Relaxed structures: MgCd2Te3

Films of MgCd2Te3 with (11-20) faces were cut to different thicknesses. Each has the bulk's composition, and bare surfaces. Indices refer to the conventional cell of the ordered crystal (P3m1). On the cubic axes of the simpler crystal in which Mg and Cd aren't told apart, (11-20) is of the type {110}. The in-plane lattice was held at the bulk's, and all atoms relaxed.

The (11-20) surface of MgCd2Te3 (P3m1), 4.6 Å film, relaxed in PBE (GPAW):
12
Lattice="11.3497 0 0 0 8.0463 0 0 0 15.3228" pbc="T T F"
Te 2.666 4.265 6.246
Te 6.475 6.903 6.238
Te 10.292 1.515 6.29
Cd 7.71 1.135 7.316
Mg 0.16 3.769 7.335
Cd 3.909 6.554 7.309
Cd 3.909 2.53 8.014
Cd 7.71 5.158 8.007
Mg 0.16 7.792 7.987
Te 10.292 5.538 9.033
Te 2.666 0.241 9.076
Te 6.475 2.88 9.085
